Relaxed structures: CsMgInAs2

One point defect at a time was put into CsMgInAs2: As vacancy (3-fold site); As vacancy (5-fold site); Cs vacancy. The perfect cell has 30 atoms. Its lattice was held, and the atoms relaxed.

A neutral As vacancy (3-fold site) in CsMgInAs2 (C2/m), 30-atom cell, relaxed in r2SCAN:
29
Lattice="7.0795 -6.6595 -0.0081 -7.0795 -6.6595 0.0081 1.4981 0 -10.3783" pbc="T T T"
Cs 3.403 -8.853 -8.782
Cs -3.692 -6.659 -8.808
Cs 3.403 -4.466 -8.782
As -0.551 -8.87 -8.251
As 6.539 -6.659 -8.274
As -0.551 -4.449 -8.251
In 0.261 -11.102 -6.978
In 0.266 -6.659 -6.994
In 0.261 -2.217 -6.978
As 2.687 -11.086 -5.896
Mg 5.329 -6.659 -5.867
As 2.687 -2.233 -5.896
Mg -1.724 -8.878 -5.848
As 2.63 -6.659 -5.802
Mg -1.724 -4.441 -5.848
As -1.159 -11.11 -4.551
Mg -3.93 -6.659 -4.639
As -1.159 -2.209 -4.551
Mg 3.207 -8.894 -4.519
As -1.251 -6.659 -4.487
Mg 3.207 -4.425 -4.519
In 1.202 -6.659 -3.354
In 1.298 -11.251 -3.317
In 1.298 -2.068 -3.317
As 2.016 -8.901 -2.13
As 2.016 -4.418 -2.13
Cs -1.772 -8.981 -1.611
Cs 5.082 -6.659 -1.635
Cs -1.772 -4.338 -1.611

A neutral As vacancy (3-fold site) in CsMgInAs2 (C2/m), 30-atom cell, relaxed in PBEsol:
29
Lattice="7.0256 -6.6288 -0.0058 -7.0256 -6.6288 0.0058 1.4835 0 -10.225" pbc="T T T"
Cs 3.376 -8.815 -8.61
Cs -3.66 -6.629 -8.631
Cs 3.376 -4.442 -8.61
As -0.555 -8.829 -8.189
As 6.477 -6.629 -8.211
As -0.555 -4.428 -8.189
In 0.246 -11.052 -6.906
In 0.251 -6.629 -6.918
In 0.246 -2.205 -6.906
As 2.663 -11.037 -5.829
Mg -1.699 -8.836 -5.778
Mg 5.292 -6.629 -5.796
Mg -1.699 -4.421 -5.778
As 2.663 -2.22 -5.829
As 2.601 -6.629 -5.72
As -1.145 -11.06 -4.466
Mg -3.909 -6.629 -4.536
As -1.145 -2.197 -4.466
Mg 3.171 -8.859 -4.431
As -1.233 -6.629 -4.402
Mg 3.171 -4.399 -4.431
In 1.206 -6.629 -3.266
In 1.298 -11.203 -3.248
In 1.298 -2.055 -3.248
As 1.998 -8.873 -2.036
As 1.998 -4.385 -2.036
Cs -1.745 -8.944 -1.622
Cs 5.01 -6.629 -1.646
Cs -1.745 -4.313 -1.622

A neutral As vacancy (5-fold site) in CsMgInAs2 (C2/m), 30-atom cell, relaxed in r2SCAN:
29
Lattice="7.0795 -6.6595 -0.0081 -7.0795 -6.6595 0.0081 1.4981 0 -10.3783" pbc="T T T"
Cs 3.396 -8.847 -8.788
Cs -3.625 -6.659 -8.799
Cs 3.396 -4.472 -8.788
As -0.454 -8.903 -8.252
As 6.604 -6.659 -8.256
As -0.454 -4.416 -8.252
In 0.332 -11.112 -6.998
In 0.332 -2.207 -6.998
In 0.201 -6.659 -6.815
Mg -1.694 -8.864 -5.936
As 2.696 -6.659 -5.861
Mg 5.37 -6.659 -5.874
Mg -1.694 -4.455 -5.936
As 2.749 -11.06 -5.803
As 2.749 -2.259 -5.803
As -1.131 -11.049 -4.558
Mg -4.115 -6.659 -4.611
As -1.131 -2.27 -4.558
Mg 3.226 -8.809 -4.473
Mg 3.226 -4.51 -4.473
In 0.837 -6.659 -3.527
In 1.236 -11.045 -3.306
In 1.236 -2.274 -3.306
As 2 -8.83 -2.132
As -4.977 -6.659 -2.147
As 2 -4.489 -2.132
Cs -1.898 -8.869 -1.568
Cs 5.125 -6.659 -1.611
Cs -1.898 -4.45 -1.568

A neutral As vacancy (5-fold site) in CsMgInAs2 (C2/m), 30-atom cell, relaxed in PBEsol:
29
Lattice="7.0256 -6.6288 -0.0058 -7.0256 -6.6288 0.0058 1.4835 0 -10.225" pbc="T T T"
Cs 3.402 -8.853 -8.649
Cs -3.633 -6.629 -8.574
Cs 3.402 -4.404 -8.649
As 6.594 -6.629 -8.189
As -0.49 -8.873 -8.14
As -0.49 -4.385 -8.14
In 0.324 -6.629 -6.969
In 0.337 -11.073 -6.883
In 0.337 -2.185 -6.883
As 2.721 -6.629 -5.874
Mg -1.612 -8.772 -5.757
Mg 5.38 -6.629 -5.808
Mg -1.612 -4.485 -5.757
As 2.75 -11.014 -5.687
As 2.75 -2.244 -5.687
Mg -4.047 -6.629 -4.452
As -1.126 -11.01 -4.442
Mg 3.185 -8.744 -4.403
Mg 3.185 -4.513 -4.403
As -1.126 -2.247 -4.442
In 0.737 -6.629 -3.715
In 1.235 -10.984 -3.199
In 1.235 -2.273 -3.199
As 1.83 -8.639 -2.135
As 1.83 -4.619 -2.135
As -4.931 -6.629 -2.001
Cs -1.923 -8.84 -1.556
Cs 5.091 -6.629 -1.619
Cs -1.923 -4.417 -1.556

A neutral Cs vacancy in CsMgInAs2 (C2/m), 30-atom cell, relaxed in r2SCAN:
29
Lattice="7.0795 -6.6595 -0.0081 -7.0795 -6.6595 0.0081 1.4981 0 -10.3783" pbc="T T T"
Cs 3.392 -9.056 -8.81
Cs 3.392 -4.263 -8.81
As -0.477 -8.908 -8.267
As -0.477 -4.411 -8.267
As 6.467 -6.659 -8.239
In 0.321 -11.134 -7.02
In 0.289 -6.659 -7.038
In 0.321 -2.185 -7.02
Mg -1.733 -8.866 -5.931
Mg 5.34 -6.659 -5.86
Mg -1.733 -4.453 -5.931
As 2.67 -11.097 -5.791
As 2.663 -6.659 -5.815
As 2.67 -2.222 -5.791
As -1.175 -11.079 -4.564
As -1.173 -6.659 -4.587
As -1.175 -2.24 -4.564
Mg 3.223 -8.875 -4.488
Mg -3.864 -6.659 -4.502
Mg 3.223 -4.444 -4.488
In 1.217 -11.104 -3.383
In 1.208 -6.659 -3.4
In 1.217 -2.214 -3.383
As 2.011 -8.867 -2.115
As -5.055 -6.659 -2.099
As 2.011 -4.452 -2.115
Cs -1.954 -8.843 -1.575
Cs -1.954 -4.476 -1.575
Cs 5.29 -6.659 -1.525

A neutral Cs vacancy in CsMgInAs2 (C2/m), 30-atom cell, relaxed in PBEsol:
29
Lattice="7.0256 -6.6288 -0.0058 -7.0256 -6.6288 0.0058 1.4835 0 -10.225" pbc="T T T"
Cs 3.363 -8.996 -8.631
Cs 3.363 -4.261 -8.631
As -0.478 -8.871 -8.209
As 6.394 -6.629 -8.174
As -0.478 -4.387 -8.209
In 0.268 -6.629 -6.965
In 0.301 -11.085 -6.943
In 0.301 -2.173 -6.943
Mg -1.715 -8.824 -5.866
Mg -1.715 -4.434 -5.866
Mg 5.304 -6.629 -5.783
As 2.643 -11.049 -5.716
As 2.632 -6.629 -5.742
As 2.643 -2.208 -5.716
As -1.158 -11.024 -4.482
As -1.157 -6.629 -4.505
As -1.158 -2.234 -4.482
Mg 3.189 -8.835 -4.401
Mg -3.843 -6.629 -4.409
Mg 3.189 -4.423 -4.401
In 1.223 -11.054 -3.3
In 1.213 -6.629 -3.318
In 1.223 -2.203 -3.3
As 2.003 -8.826 -2.017
As -5.013 -6.629 -1.997
As 2.003 -4.432 -2.017
Cs -1.937 -8.806 -1.601
Cs -1.937 -4.451 -1.601
Cs 5.245 -6.629 -1.547
